Relaxed structures: La2Ag2Al3

In La2Ag2Al3, one Al atom in 12 (5-fold site) was replaced by Zn, Ga or Pb. All runs used one cell of 28 atoms, in which the atoms and the lattice relaxed.

La2Ag2Al3 (C2/m), relaxed in r2SCAN:
{"group": "C2/m", "cell": {"a": 10.993, "b": 4.611, "c": 6.873, "beta": 114.24}, "sites": [["Ag", "4i", 0.145, 0.5, 0.262], ["Al", "2a", 0, 0, 0], ["Al", "4i", 0.0942, 0, 0.4241], ["La", "4i", 0.1554, 0.5, 0.7816]]}

La2Ag2Al3 (C2/m), relaxed in PBEsol:
{"group": "C2/m", "cell": {"a": 10.865, "b": 4.546, "c": 6.822, "beta": 114.77}, "sites": [["Ag", "4i", 0.1424, 0.5, 0.2556], ["Al", "2a", 0, 0, 0], ["Al", "4i", 0.0981, 0, 0.4291], ["La", "4i", 0.1561, 0.5, 0.7838]]}

La2Ag2Al3 (C2/m), relaxed in HSE06:
{"group": "C2/m", "cell": {"a": 10.993, "b": 4.632, "c": 6.88, "beta": 113.62}, "sites": [["Ag", "4i", 0.1458, 0.5, 0.2629], ["Al", "2a", 0, 0, 0], ["Al", "4i", 0.0928, 0, 0.4224], ["La", "4i", 0.1551, 0.5, 0.7776]]}

Zn substituting for Al (5-fold site) in La2Ag2Al3 (C2/m), 1 in 12, relaxed in r2SCAN:
28
Lattice="2.7827 4.6181 -6.2674 2.7827 -4.6181 -6.2674 -10.9367 0 -0.0237" pbc="T T T"
Al -5.354 0 -12.548
La -2.237 0 -11.157
Ag 0.957 0 -10.889
Zn -5.549 0 -9.947
Al -2.55 -2.314 -8.928
Al 2.95 0 -8.932
Al -2.55 2.314 -8.928
Ag 1.924 -2.304 -7.929
Ag -3.536 0 -7.904
Ag 1.924 2.304 -7.929
La -5.836 -2.29 -7.691
La -5.836 2.29 -7.691
La -0.395 0 -7.625
Al -2.689 -2.329 -6.264
Al 2.78 0 -6.279
Al -2.689 2.329 -6.264
La 0.478 -2.304 -4.901
La -4.988 0 -4.901
La 0.478 2.304 -4.901
Ag -7.281 -2.297 -4.676
Ag -7.281 2.297 -4.676
Ag -1.82 0 -4.615
Al -2.843 -2.316 -3.608
Al -8.295 0 -3.64
Al -2.843 2.316 -3.608
Al 0.161 0 -2.649
Ag -6.337 0 -1.637
La -3.159 0 -1.37

Zn substituting for Al (5-fold site) in La2Ag2Al3 (C2/m), 1 in 12, relaxed in PBEsol:
28
Lattice="2.7888 4.5537 -6.2114 2.7888 -4.5537 -6.2114 -10.8082 0 0.0442" pbc="T T T"
Al -5.218 0 -12.362
La -2.143 0 -11.022
Ag 0.999 0 -10.812
Zn -5.392 0 -9.763
Al 2.934 0 -8.877
Al -2.491 -2.286 -8.841
Al -2.491 2.286 -8.841
Ag 1.961 -2.275 -7.796
Ag -3.439 0 -7.763
Ag 1.961 2.275 -7.796
La -5.719 -2.249 -7.562
La -5.719 2.249 -7.562
La -0.342 0 -7.524
Al -2.619 -2.289 -6.175
Al 2.785 0 -6.223
Al -2.619 2.289 -6.175
La 0.505 -2.276 -4.853
La 0.505 2.276 -4.853
La -4.899 0 -4.832
Ag -7.176 -2.265 -4.619
Ag -1.779 0 -4.594
Ag -7.176 2.265 -4.619
Al -2.754 -2.281 -3.517
Al -8.144 0 -3.514
Al -2.754 2.281 -3.517
Al 0.144 0 -2.647
Ag -6.247 0 -1.533
La -3.117 0 -1.32

Zn substituting for Al (5-fold site) in La2Ag2Al3 (C2/m), 1 in 12, relaxed in HSE06:
28
Lattice="2.7555 4.6428 -6.2997 2.7555 -4.6428 -6.2997 -10.9278 0 -0.0673" pbc="T T T"
La -2.282 0 -11.224
Ag 0.919 0 -10.962
Zn -5.566 0 -10.036
Al -2.583 -2.322 -8.993
Al 2.925 0 -8.968
Al -2.583 2.322 -8.993
Ag 1.886 -2.317 -7.982
Ag 1.886 2.317 -7.982
Ag -3.563 0 -7.947
La -5.859 -2.316 -7.779
La -5.859 2.316 -7.779
La -0.416 0 -7.706
Al -2.71 -2.342 -6.319
Al 2.751 0 -6.307
Al -2.71 2.342 -6.319
La 0.448 -2.317 -4.91
La -5.009 0 -4.927
La 0.448 2.317 -4.91
Ag -7.289 -2.303 -4.741
Ag -1.833 0 -4.657
Ag -7.289 2.303 -4.741
Al -2.867 -2.329 -3.655
Al -8.31 0 -3.705
Al -2.867 2.329 -3.655
Al 0.155 0 -2.667
Ag -6.341 0 -1.678
La -3.156 0 -1.423
Al -10.915 0 -0.069

Ga substituting for Al (5-fold site) in La2Ag2Al3 (C2/m), 1 in 12, relaxed in r2SCAN:
28
Lattice="2.7938 4.6106 -6.2601 2.7938 -4.6106 -6.2601 -10.9817 0 -0.0245" pbc="T T T"
Al -5.371 0 -12.538
La -2.246 0 -11.144
Ag 0.946 0 -10.891
Ga -5.648 0 -9.923
Al -2.523 -2.318 -8.911
Al 2.897 0 -8.936
Al -2.523 2.318 -8.911
Ag 1.942 -2.307 -7.899
Ag -3.543 0 -7.933
Ag 1.942 2.307 -7.899
La -5.847 -2.275 -7.69
La -5.847 2.275 -7.69
La -0.397 0 -7.617
Al -2.71 -2.319 -6.257
Al -8.173 0 -6.301
Al -2.71 2.319 -6.257
La 0.48 -2.296 -4.906
La -5.015 0 -4.893
La 0.48 2.296 -4.906
Ag -7.313 -2.296 -4.647
Ag -1.834 0 -4.61
Ag -7.313 2.296 -4.647
Al -2.829 -2.308 -3.601
Al -8.344 0 -3.639
Al -2.829 2.308 -3.601
Al 0.152 0 -2.653
Ag -6.359 0 -1.645
La -3.171 0 -1.364

Ga substituting for Al (5-fold site) in La2Ag2Al3 (C2/m), 1 in 12, relaxed in PBEsol:
28
Lattice="2.7987 4.5465 -6.2038 2.7987 -4.5465 -6.2038 -10.8531 0 0.0417" pbc="T T T"
Al -5.24 0 -12.356
La -2.151 0 -11.015
Ag 0.989 0 -10.812
Ga -5.484 0 -9.735
Al 2.892 0 -8.877
Al -2.471 -2.29 -8.828
Al -2.471 2.29 -8.828
Ag 1.978 -2.275 -7.776
Ag -3.451 0 -7.795
Ag 1.978 2.275 -7.776
La -5.735 -2.241 -7.549
La -0.346 0 -7.514
La -5.735 2.241 -7.549
Al -2.638 -2.277 -6.172
Al -8.043 0 -6.173
Al -2.638 2.277 -6.172
La 0.504 -2.267 -4.863
La 0.504 2.267 -4.863
La -4.925 0 -4.827
Ag -7.211 -2.266 -4.586
Ag -1.794 0 -4.586
Ag -7.211 2.266 -4.586
Al -2.747 -2.276 -3.512
Al -8.19 0 -3.509
Al -2.747 2.276 -3.512
Al 0.14 0 -2.653
Ag -6.265 0 -1.544
La -3.125 0 -1.315

Ga substituting for Al (5-fold site) in La2Ag2Al3 (C2/m), 1 in 12, relaxed in HSE06:
28
Lattice="2.7646 4.6314 -6.2875 2.7646 -4.6314 -6.2875 -10.9794 0 -0.0749" pbc="T T T"
La -2.305 0 -11.205
Ag 0.902 0 -10.952
Ga -5.685 0 -10.018
Al -2.554 -2.327 -8.969
Al 2.865 0 -8.967
Al -2.554 2.327 -8.969
Ag -3.583 0 -8
Ag 1.898 -2.317 -7.944
Ag 1.898 2.317 -7.944
La -5.875 -2.289 -7.786
La -5.875 2.289 -7.786
La -0.423 0 -7.696
Al -8.196 0 -6.38
Al -2.74 -2.33 -6.309
Al -2.74 2.33 -6.309
La 0.452 -2.311 -4.909
La -5.046 0 -4.922
La 0.452 2.311 -4.909
Ag -7.329 -2.306 -4.702
Ag -1.85 0 -4.652
Ag -7.329 2.306 -4.702
Al -8.374 0 -3.712
Al -2.85 -2.318 -3.648
Al -2.85 2.318 -3.648
Al 0.139 0 -2.664
Ag -6.37 0 -1.694
La -3.172 0 -1.414
Al -10.955 0 -0.075

Pb substituting for Al (5-fold site) in La2Ag2Al3 (C2/m), 1 in 12, relaxed in r2SCAN:
28
Lattice="2.8376 4.6262 -6.3119 2.8376 -4.6262 -6.3119 -11.0714 0 0.0116" pbc="T T T"
La -2.227 0 -11.187
Ag 0.962 0 -11.029
Pb -5.675 0 -9.919
Al 2.73 0 -9.007
Al -2.488 -2.312 -8.943
Al -2.488 2.312 -8.943
Ag 1.994 -2.34 -7.939
Ag 1.994 2.34 -7.939
Ag -3.461 0 -7.817
La -5.864 -2.352 -7.69
La -0.368 0 -7.657
La -5.864 2.352 -7.69
Al -2.723 -2.34 -6.278
Al -8.186 0 -6.329
Al -2.723 2.34 -6.278
La 0.48 -2.289 -4.974
La 0.48 2.289 -4.974
La -5.022 0 -4.866
Ag -7.309 -2.198 -4.701
Ag -1.849 0 -4.657
Ag -7.309 2.198 -4.701
Al -8.444 0 -3.653
Al -2.821 -2.328 -3.604
Al -2.821 2.328 -3.604
Al 0.131 0 -2.746
Ag -6.387 0 -1.641
La -3.191 0 -1.383
Al -11.008 0 -0.097

Pb substituting for Al (5-fold site) in La2Ag2Al3 (C2/m), 1 in 12, relaxed in PBEsol:
28
Lattice="2.8388 4.5609 -6.259 2.8388 -4.5609 -6.259 -10.9389 0 0.0732" pbc="T T T"
La -2.134 0 -11.073
Ag 1.002 0 -10.969
Pb -5.534 0 -9.737
Al 2.715 0 -8.961
Al -2.442 -2.275 -8.868
Al -2.442 2.275 -8.868
Ag 2.026 -2.302 -7.827
Ag 2.026 2.302 -7.827
Ag -3.38 0 -7.689
La -0.321 0 -7.556
La -5.75 -2.325 -7.548
La -5.75 2.325 -7.548
Al -2.65 -2.3 -6.2
Al -8.064 0 -6.213
Al -2.65 2.3 -6.2
La 0.505 -2.257 -4.937
La 0.505 2.257 -4.937
La -4.938 0 -4.798
Ag -7.21 -2.184 -4.643
Ag -1.812 0 -4.633
Ag -7.21 2.184 -4.643
Al -2.739 -2.298 -3.523
Al -8.28 0 -3.529
Al -2.739 2.298 -3.523
Al 0.125 0 -2.735
Ag -6.287 0 -1.551
La -3.136 0 -1.343
Al -10.87 0 -0.019

Pb substituting for Al (5-fold site) in La2Ag2Al3 (C2/m), 1 in 12, relaxed in HSE06:
28
Lattice="2.8158 4.6442 -6.3322 2.8158 -4.6442 -6.3322 -11.079 0 -0.0299" pbc="T T T"
La -2.272 0 -11.23
Ag 0.931 0 -11.065
Pb -5.712 0 -10.001
Al -2.514 -2.323 -8.99
Al 2.724 0 -9.025
Al -2.514 2.323 -8.99
Ag 1.957 -2.349 -7.968
Ag 1.957 2.349 -7.968
Ag -3.504 0 -7.885
La -5.89 -2.357 -7.775
La -5.89 2.357 -7.775
La -0.391 0 -7.728
Al -8.204 0 -6.391
Al -2.753 -2.35 -6.318
Al -2.753 2.35 -6.318
La 0.452 -2.306 -4.964
La 0.452 2.306 -4.964
La -5.051 0 -4.892
Ag -7.335 -2.213 -4.744
Ag -1.863 0 -4.691
Ag -7.335 2.213 -4.744
Al -8.481 0 -3.712
Al -2.846 -2.332 -3.642
Al -2.846 2.332 -3.642
Al 0.115 0 -2.751
Ag -6.403 0 -1.684
La -3.194 0 -1.422
Al -10.999 0 -0.139
